Relaxed structures: Pb2SeTe

Films of Pb2SeTe with (11-20) faces were cut to different thicknesses. Each has the bulk's composition, and bare surfaces. Indices refer to the conventional cell of the ordered crystal (R3m). The in-plane lattice was held at the bulk's, and all atoms relaxed.

Pb2SeTe (R3m), relaxed in HSE06 (VASP):
{"group": "R3m", "cell": {"a": 4.38, "c": 24.109}, "sites": [["Pb", "3a", 0, 0, 0.8376], ["Pb", "3a", 0, 0, 0.999], ["Se", "3a", 0, 0, 0.6036], ["Te", "3a", 0, 0, 0.4307]]}

Pb2SeTe (R3m), relaxed in PBEsol (GPAW):
{"group": "R3m", "cell": {"a": 4.321, "c": 23.286}, "sites": [["Pb", "3a", 0, 0, 0.0015], ["Pb", "3a", 0, 0, 0.8412], ["Se", "3a", 0, 0, 0.6], ["Te", "3a", 0, 0, 0.4282]]}

Pb2SeTe (R3m), relaxed in LDA (VASP):
{"group": "R3m", "cell": {"a": 4.293, "c": 22.994}, "sites": [["Pb", "3a", 0, 0, 0.1568], ["Pb", "3a", 0, 0, 0.9974], ["Se", "3a", 0, 0, 0.402], ["Te", "3a", 0, 0, 0.573]]}

Pb2SeTe (R3m), relaxed in SOGGA (VASP):
{"group": "R3m", "cell": {"a": 4.302, "c": 23.103}, "sites": [["Pb", "3a", 0, 0, 0.1572], ["Pb", "3a", 0, 0, 0.9975], ["Se", "3a", 0, 0, 0.4017], ["Te", "3a", 0, 0, 0.5728]]}

The (11-20) surface of Pb2SeTe (R3m), 4.3 Å film, relaxed in HSE06 (VASP):
8
Lattice="8.4254 0.0577 0 -2.3262 7.2206 0 0 0 15.1656" pbc="T T F"
Te 0.205 6.735 6.612
Pb 3.704 2.409 6.687
Pb -1.029 3.579 6.712
Se 6.353 0.878 6.887
Se 5.19 4.489 8.279
Pb 2.541 6.019 8.478
Pb -2.192 7.189 8.454
Te 1.368 3.125 8.553

The (11-20) surface of Pb2SeTe (R3m), 4.3 Å film, relaxed in PBEsol (GPAW):
8
Lattice="8.1544 0.0059 0 -2.2951 7.124 0 0 0 15.1656" pbc="T T F"
Te 0.139 6.606 6.59
Pb 3.598 2.4 6.665
Pb -1.005 3.579 6.711
Se 6.123 0.751 6.799
Se 4.975 4.313 8.366
Pb 0.142 0.017 8.455
Pb 2.451 5.962 8.501
Te 1.286 3.044 8.575

The (11-20) surface of Pb2SeTe (R3m), 4.3 Å film, relaxed in r2SCAN (VASP):
8
Lattice="8.4549 0.0633 0 -2.3297 7.2312 0 0 0 15.1656" pbc="T T F"
Te 0.203 6.746 6.603
Pb 3.72 2.425 6.69
Pb -1.028 3.585 6.703
Se 6.379 0.874 6.884
Se 5.214 4.49 8.282
Pb 2.555 6.04 8.475
Pb -2.193 7.201 8.463
Te 1.368 3.13 8.562

The (11-20) surface of Pb2SeTe (R3m), 4.3 Å film, relaxed in SOGGA (VASP):
8
Lattice="8.0902 -0.0031 0 -2.2849 7.0923 0 0 0 15.1656" pbc="T T F"
Te 0.134 6.575 6.58
Pb 3.568 2.4 6.651
Pb -1.003 3.562 6.717
Se 6.071 0.726 6.774
Pb 0.139 0.016 8.449
Se 4.928 4.273 8.392
Pb 2.426 5.946 8.514
Te 1.277 3.029 8.585

The (11-20) surface of Pb2SeTe (R3m), 6.5 Å film, relaxed in HSE06 (VASP):
12
Lattice="8.4254 0.0577 0 -2.3262 7.2206 0 0 0 17.3313" pbc="T T F"
Pb 3.858 2.206 6.437
Te 0.164 6.841 6.472
Se 6.313 0.982 6.607
Pb -1.065 3.516 6.714
Pb 0.196 0.019 8.666
Te 1.296 3.132 8.666
Se 5.446 4.343 8.666
Pb 2.222 6.22 8.666
Pb -1.065 3.516 10.617
Se 6.313 0.982 10.724
Pb 3.858 2.206 10.894
Te 0.164 6.841 10.86

The (11-20) surface of Pb2SeTe (R3m), 6.5 Å film, relaxed in PBEsol (GPAW):
12
Lattice="8.1544 0.0059 0 -2.2951 7.124 0 0 0 17.3313" pbc="T T F"
Pb 3.705 2.188 6.488
Te 0.1 6.699 6.473
Se 6.146 0.877 6.623
Pb -1.055 3.503 6.745
Pb 0.167 0.037 8.666
Te 1.286 3.063 8.666
Se 5.119 4.201 8.666
Pb 2.199 6.178 8.666
Pb -1.055 3.503 10.587
Se 6.146 0.877 10.709
Pb 3.705 2.188 10.843
Te 0.1 6.699 10.859

The (11-20) surface of Pb2SeTe (R3m), 6.5 Å film, relaxed in r2SCAN (VASP):
12
Lattice="8.4549 0.0633 0 -2.3297 7.2312 0 0 0 17.3313" pbc="T T F"
Pb 3.886 2.217 6.44
Te 0.169 6.861 6.462
Se 6.345 0.975 6.603
Pb -1.073 3.521 6.703
Pb 0.189 0.02 8.666
Te 1.286 3.141 8.666
Se 5.462 4.359 8.666
Pb 2.23 6.225 8.666
Pb -1.073 3.521 10.629
Se 6.345 0.975 10.728
Pb 3.886 2.217 10.891
Te 0.169 6.861 10.87

The (11-20) surface of Pb2SeTe (R3m), 6.5 Å film, relaxed in SOGGA (VASP):
12
Lattice="8.0902 -0.0031 0 -2.2849 7.0923 0 0 0 17.3313" pbc="T T F"
Pb 3.671 2.182 6.494
Te 0.087 6.654 6.468
Se 6.102 0.853 6.63
Pb -1.051 3.497 6.754
Pb 0.168 0.041 8.666
Te 1.285 3.044 8.666
Se 5.043 4.165 8.666
Pb 2.197 6.166 8.666
Pb -1.051 3.497 10.578
Se 6.102 0.853 10.701
Pb 3.671 2.182 10.837
Te 0.087 6.654 10.863

The (11-20) surface of Pb2SeTe (R3m), 8.7 Å film, relaxed in HSE06 (VASP):
16
Lattice="8.4254 0.0577 0 -2.3262 7.2206 0 0 0 19.4969" pbc="T T F"
Te 0.171 6.794 6.384
Pb 3.775 2.251 6.463
Pb -1.023 3.528 6.725
Se 6.287 0.957 6.764
Pb 2.232 6.178 8.449
Se 5.505 4.396 8.549
Te 1.451 3.135 8.574
Pb -2.258 7.185 8.581
Se 6.669 0.786 10.948
Pb -1.095 3.575 10.916
Te 0.288 6.745 10.923
Pb 3.395 2.567 11.048
Se 5.124 4.567 12.733
Pb -2.186 7.138 12.772
Pb 2.612 5.861 13.034
Te 1.334 3.184 13.113

The (11-20) surface of Pb2SeTe (R3m), 8.7 Å film, relaxed in PBEsol (GPAW):
16
Lattice="8.1544 0.0059 0 -2.2951 7.124 0 0 0 19.4969" pbc="T T F"
Pb 3.668 2.275 6.549
Te 0.095 6.664 6.457
Se 6.116 0.834 6.72
Pb -1.017 3.533 6.752
Pb 2.252 6.088 8.474
Te 1.345 3.053 8.613
Se 5.144 4.241 8.557
Pb -2.19 7.11 8.581
Se 6.292 0.679 10.94
Pb -1.042 3.548 10.916
Te 0.198 6.615 10.884
Pb 3.4 2.526 11.023
Pb -2.165 7.095 12.745
Se 4.968 4.396 12.777
Pb 2.52 5.837 12.948
Te 1.243 3.102 13.04

The (11-20) surface of Pb2SeTe (R3m), 8.7 Å film, relaxed in r2SCAN (VASP):
16
Lattice="8.4549 0.0633 0 -2.3297 7.2312 0 0 0 19.4969" pbc="T T F"
Te 0.175 6.812 6.385
Pb 3.795 2.269 6.469
Pb -1.028 3.527 6.712
Se 6.318 0.948 6.763
Se 5.522 4.404 8.543
Pb 2.247 6.192 8.458
Te 1.454 3.145 8.565
Pb -2.264 7.195 8.577
Pb -1.099 3.579 10.92
Te 0.289 6.76 10.932
Se 6.687 0.789 10.954
Pb 3.412 2.577 11.039
Se 5.153 4.564 12.734
Pb -2.193 7.142 12.785
Pb 2.631 5.884 13.028
Te 1.339 3.196 13.112

The (11-20) surface of Pb2SeTe (R3m), 8.7 Å film, relaxed in LDA (VASP):
16
Lattice="8.0557 -0.0085 0 -2.2799 7.0767 0 0 0 19.4969" pbc="T T F"
Te 0.083 6.599 6.49
Pb 3.623 2.271 6.571
Se 6.05 0.798 6.736
Pb -1.027 3.533 6.76
Pb 2.273 6.039 8.502
Te 1.308 3.02 8.615
Se 5.021 4.192 8.579
Pb -2.163 7.075 8.593
Se 6.16 0.654 10.918
Pb -1.023 3.537 10.904
Te 0.168 6.558 10.881
Pb 3.413 2.501 10.995
Pb -2.167 7.071 12.737
Se 4.91 4.337 12.761
Pb 2.483 5.809 12.926
Te 1.223 3.061 13.007

The (11-20) surface of Pb2SeTe (R3m), 8.7 Å film, relaxed in SOGGA (VASP):
16
Lattice="8.0902 -0.0031 0 -2.2849 7.0923 0 0 0 19.4969" pbc="T T F"
Te 0.087 6.62 6.471
Pb 3.64 2.272 6.562
Se 6.073 0.808 6.712
Pb -1.024 3.534 6.767
Pb 2.271 6.063 8.488
Te 1.319 3.03 8.624
Se 5.055 4.202 8.576
Pb -2.166 7.089 8.587
Se 6.198 0.656 10.921
Pb -1.024 3.543 10.91
Te 0.176 6.576 10.873
Pb 3.414 2.517 11.008
Pb -2.166 7.08 12.73
Se 4.931 4.354 12.785
Pb 2.497 5.818 12.935
Te 1.23 3.073 13.026
